Relaxed structures: LaRh3B

The amount of Al in LaRh3B was varied, by putting it in place of one B atom in cells of 40 and 20 atoms. In each cell the atoms and the lattice relaxed.

Al substituting for B in LaRh3B (Pm-3m), 12.5% Al, relaxed in r2SCAN (VASP):
{"group": "Pm-3m", "cell": {"a": 8.596}, "sites": [["Al", "1a", 0, 0, 0], ["B", "1b", 0.5, 0.5, 0.5], ["B", "3c", 0, 0.5, 0.5], ["B", "3d", 0, 0, 0.5], ["La", "8g", 0.2505, 0.2505, 0.2505], ["Rh", "6e", 0, 0, 0.2694], ["Rh", "6f", 0.2511, 0.5, 0.5], ["Rh", "12h", 0, 0.253, 0.5]]}

Al substituting for B in LaRh3B (Pm-3m), 12.5% Al, relaxed in PBEsol (VASP):
{"group": "Pm-3m", "cell": {"a": 8.524}, "sites": [["Al", "1a", 0, 0, 0], ["B", "1b", 0.5, 0.5, 0.5], ["B", "3c", 0, 0.5, 0.5], ["B", "3d", 0, 0, 0.5], ["La", "8g", 0.2505, 0.2505, 0.2505], ["Rh", "6e", 0, 0, 0.2692], ["Rh", "6f", 0.2509, 0.5, 0.5], ["Rh", "12h", 0, 0.2527, 0.5]]}

Al substituting for B in LaRh3B (Pm-3m), 25% Al, relaxed in r2SCAN (VASP):
{"group": "Im-3m", "cell": {"a": 8.671}, "sites": [["Al", "2a", 0, 0, 0], ["B", "6b", 0, 0, 0.5], ["La", "8c", 0.25, 0.25, 0.25], ["Rh", "12d", 0, 0.25, 0.5], ["Rh", "12e", 0, 0, 0.2693]]}

Al substituting for B in LaRh3B (Pm-3m), 25% Al, relaxed in PBEsol (VASP):
{"group": "Im-3m", "cell": {"a": 8.601}, "sites": [["Al", "2a", 0, 0, 0], ["B", "6b", 0, 0, 0.5], ["La", "8c", 0.25, 0.25, 0.25], ["Rh", "12d", 0, 0.25, 0.5], ["Rh", "12e", 0, 0, 0.2692]]}

Al substituting for B in LaRh3B (Pm-3m), 25% Al, relaxed in LDA (GPAW):
{"group": "Im-3m", "cell": {"a": 8.555}, "sites": [["Al", "2a", 0, 0, 0], ["B", "6b", 0, 0, 0.5], ["La", "8c", 0.25, 0.25, 0.25], ["Rh", "12d", 0, 0.25, 0.5], ["Rh", "12e", 0, 0, 0.2696]]}
